Computed properties of ZrMoSi2C4 (P3m1)

ZrMoSi2C4 was derived from NbMoSi2C4 (P3m1; itself made from SiC by substitution) by rearranging the Si and Mo atoms into a pattern of space group P3m1, then replacing Nb by Zr.

Structure relaxed by PBEsol in the program GPAW. Relaxed separately: the machine-learned potential PET-OMat-S.

Computing times, on virtual CPUs of a shared Intel Xeon server
Method | k-points | One run
PBEsol (GPAW) | 13×13×2 | 3.3 min on 8 CPUs
r2SCAN (VASP) | 13×13×2 | not given
MS-PBEl (VASP) | 13×13×2 | not given
PET-OMat-S | n/a | under 1 s on 1 CPU
One run is the wall time to compute the 16-atom cell from scratch, at fixed geometry with those k-points, plus any analysis of its bands, orbitals and charges, which differs between methods.

A machine-learned potential finds that this structure, once disturbed, distorts and gains at least 32 meV per atom. The formation energy's elemental references include diamond-cubic C. The density of states is a broadened average over interpolated bands, and can be 20% or more from the value at the Fermi level itself.

Formation energy (eV/atom): PBEsol gives 0.110, PET-OMat-S gives 0.080
Volume per atom (Å³): PBEsol gives 12.26, PET-OMat-S gives 12.55
Density of states within 0.4 eV of E_F (states/eV per atom): PBEsol gives 0.33

It has no band gap in PBEsol, and the states at the Fermi level are mainly Mo d.

At 0 K, PET-OMat-S finds it unstable against strain. In PBEsol it is unstable against its elements.

The crystal is trigonal (P3m1). Its primitive cell in POSCAR format:
ZrMoSi2C4
1.0
3.2071 0 0
-1.6035 2.7774 0
0 0 22.0187
C Si Mo Zr
8 4 2 2
Direct
0.6667 0.3333 0.3865
0.6667 0.3333 0.889
0.3333 0.6667 0.1283
0.3333 0.6667 0.611
0 0 0.2416
0 0 0.7407
0 0 0.0158
0 0 0.4978
0.6667 0.3333 0.4708
0.3333 0.6667 0.216
0 0 0.1024
0 0 0.5849
0.6667 0.3333 0.9748
0.3333 0.6667 0.7066
0 0 0.3439
0 0 0.8417